Relaxed structures: Pb2CdSn3S6

A uniaxial stress strained Pb2CdSn3S6 along [100]. Positive strain is tensile. Indices refer to the conventional cell of the ordered crystal (C2/m). The atoms and the rest of the lattice relaxed, so that the only stress is the imposed one.

Pb2CdSn3S6 (C2/m), -1% uniaxial strain along [100], relaxed in PBEsol (VASP):
{"group": "C2/m", "cell": {"a": 17.55, "b": 4.092, "c": 8.169, "beta": 102.81}, "sites": [["Cd", "2c", 0, 0, 0.5], ["Pb", "4i", 0.1647, 0.5, 0.8295], ["S", "4i", 0.0052, 0.5, 0.2585], ["S", "4i", 0.1523, 0, 0.5693], ["S", "4i", 0.164, 0, 0.0861], ["Sn", "2a", 0, 0, 0], ["Sn", "4i", 0.1622, 0.5, 0.3343]]}

Pb2CdSn3S6 (C2/m), -2% uniaxial strain along [100], relaxed in PBEsol (VASP):
{"group": "C2/m", "cell": {"a": 17.373, "b": 4.098, "c": 8.166, "beta": 101.91}, "sites": [["Cd", "2c", 0, 0, 0.5], ["Pb", "4i", 0.1649, 0.5, 0.8279], ["S", "4i", 0.0051, 0.5, 0.2584], ["S", "4i", 0.153, 0, 0.5663], ["S", "4i", 0.1641, 0, 0.0827], ["Sn", "2a", 0, 0, 0], ["Sn", "4i", 0.1626, 0.5, 0.3323]]}

Pb2CdSn3S6 (C2/m), -3% uniaxial strain along [100], relaxed in PBEsol (VASP):
{"group": "C2/m", "cell": {"a": 17.199, "b": 4.103, "c": 8.162, "beta": 100.79}, "sites": [["Cd", "2c", 0, 0, 0.5], ["Pb", "4i", 0.1652, 0.5, 0.8257], ["S", "4i", 0.0049, 0.5, 0.2581], ["S", "4i", 0.1533, 0, 0.5614], ["S", "4i", 0.1639, 0, 0.0774], ["Sn", "2a", 0, 0, 0], ["Sn", "4i", 0.1628, 0.5, 0.3296]]}

Pb2CdSn3S6 (C2/m), -3% uniaxial strain along [100], other dimensions held, relaxed in PBEsol (VASP):
{"group": "C2/m", "cell": {"a": 17.195, "b": 4.087, "c": 8.155, "beta": 103.24}, "sites": [["Cd", "2c", 0, 0, 0.5], ["Pb", "4i", 0.164, 0.5, 0.8302], ["S", "4i", 0.0059, 0.5, 0.2578], ["S", "4i", 0.1537, 0, 0.5717], ["S", "4i", 0.1651, 0, 0.0889], ["Sn", "2a", 0, 0, 0], ["Sn", "4i", 0.1646, 0.5, 0.3352]]}
